Relaxed structures: InAlO3

In InAlO3, every In atom was replaced by Sc, Ga, Y or Lu. Each began in the structure of InAlO3, and the atoms and the lattice relaxed within its symmetry.

ScAlO3 (R3c), relaxed in PBE (VASP):
{"group": "R3c", "cell": {"a": 5.111, "c": 13.325}, "sites": [["Al", "6a", 0, 0, 0.1489], ["O", "18b", 0.0142, 0.3943, 0.412], ["Sc", "6a", 0, 0, 0.3652]]}
